Computed properties of WTiSi2 (P21/m)

The starting structure is that of TiSi (Pnma), with 1/2 of the Ti replaced by W in one ordered arrangement.

Method
The DFT code relaxed the cell in r2SCAN, with the DFT code's soft PAW datasets, plane waves to 500 eV, Gaussian smearing of 0.1 eV. A copy was also relaxed with the hybrid HSE06.

Computing times, on virtual CPUs of a shared AMD EPYC server
Method | k-points | One run
r2SCAN | 8×10×7 | 92 s on 1 CPU
r2SCAN+SOC | 8×10×7 | 2.2 min on 2 CPUs
HSE06 | 7×8×6 | 74 s on 4 CPUs
HSE12s | 7×8×6 | 90 s on 4 CPUs
PBEsol+DMFT (w2dynamics) | 8×8×6 | not given
One run is the wall time to compute the 8-atom cell from scratch, at fixed geometry with those k-points, plus any analysis of its bands, orbitals and charges, which differs between methods. DMFT's k-points and times are for primitive cells, which can have fewer atoms, and one run covers its bands and all the iterations of its loop.

The resistivity is only the part that phonons cause in a perfect, ordered crystal, by the Boltzmann equation with harmonic phonons and no thermal expansion. In tests, half of 74 compounds measured 1.1 to 2 times r2SCAN's value, or 1.2 to 2.1 times PBEsol's, in part from their defects. A quarter measured more, carbides often several times as much, and a few about a third less than was computed. Spin-orbit coupling is left out, and can matter with W: in tests with Ta, W, Re, Ir and Pt, leaving it out put the resistivity 4 to 36% low. The mean over directions is the inverse of the mean conductivity, and is near a polycrystal's value. HSE06 tends to make a metal's bands too wide and its moments too large, so a GGA is often nearer to measurement.

Structure
The crystal is monoclinic (P21/m). Its primitive cell in POSCAR format:
WTiSi2
1.0
4.8243 0 0.0594
0 4.0284 0
0.0773 0 5.917
Si Ti W
4 2 2
Direct
0.8584 0.75 0.5579
0.1416 0.25 0.4421
0.3436 0.25 0.9682
0.6564 0.75 0.0318
0.3573 0.75 0.6728
0.6427 0.25 0.3272
0.8538 0.25 0.819
0.1462 0.75 0.181

Stability
At 0 K, r2SCAN finds no imaginary vibration in a supercell of 144 atoms, though the machine-learned potential PET-OMat-S finds it unstable, with imaginary vibration in a supercell of 64 atoms (down to 56i cm⁻¹).

Properties
Property | Method and value
Formation energy (eV/atom) | r2SCAN gives −0.391, HSE06 gives −0.413
Volume per atom (Å³) | r2SCAN gives 14.37, HSE06 gives 14.28
Resistivity from phonons at 300 K (mean over directions), in μΩ cm | r2SCAN gives 93.7

It has no band gap in r2SCAN, and the states at the Fermi level are mainly Ti d and W d. It has none in HSE06 or HSE12s either. Dynamical mean-field theory (PBEsol+DMFT in w2dynamics; U = 3.7 eV and J = 0.57 eV on Ti d) describes the paramagnet at 600 K. Such results depend on U and J. The paramagnet is a Fermi liquid. It has a mass enhancement of 1.1 and no large unscreened d moment.